Zr2AuC (Cmcm)

The starting structure is a calculated one from the Open Quantum Materials Database.

Method
Structure relaxed by r2SCAN in our DFT code. Also run on that structure: the hybrid HSE06 (our DFT code). Relaxed separately: PBEsol (our DFT code) and the machine-learned potential PET-OMat-S.

Computing times, on virtual CPUs of a shared Intel Xeon server
Method | k-points | One run
r2SCAN (our DFT code) | 12×8×12 | 2.6 min on 4 CPUs
r2SCAN (VASP) | 12×8×12 | not given
PBEsol (our DFT code) | 12×8×12 | 5 min on 2 CPUs
MVS (VASP) | 12×8×12 | not given
r2SCAN+SOC (our DFT code) | 12×8×12 | 4.3 min on 4 CPUs
HSE06 (our DFT code) | 11×8×11 | 2.2 min on 16 CPUs
PET-OMat-S | n/a | 1 s on 1 CPU
One run is the wall time to compute the 8-atom cell from scratch, at fixed geometry with those k-points, plus any analysis of its bands, orbitals and charges, which differs between methods.

The formation energy's elemental references include diamond-cubic C. HSE06 tends to make a metal's bands too wide and its moments too large, so a GGA is often nearer to measurement. The density of states is a broadened average over interpolated bands, and can be 20% or more from the value at the Fermi level itself.

Structure
The crystal is orthorhombic, Cmcm (No. 63), with a = 3.277 Å, b = 17.312 Å, c = 4.697 Å. Its sites are C 4c (0, 0.3038, 1/4); Zr 4c (0, 0.1035, 3/4), 4c (0, 0.7109, 1/4); Au 4c (0, 0.5445, 1/4).

Stability
At 0 K, PET-OMat-S finds no imaginary vibration in a supercell of 64 atoms.

Properties
Property | Method and value
Formation energy (eV/atom) | r2SCAN gives −0.870, PBEsol gives −0.809, PET-OMat-S gives −0.803
Volume per atom (Å³) | r2SCAN gives 16.65, PBEsol gives 16.21, PET-OMat-S gives 16.78
Bulk modulus (GPa) | PET-OMat-S gives 146
Density of states at E_F (states/eV per atom) | r2SCAN gives 0.58, HSE06 gives 0.43, PBEsol gives 0.62

It has no band gap in r2SCAN, and the states at the Fermi level are mainly Zr d. It has none in HSE06 either.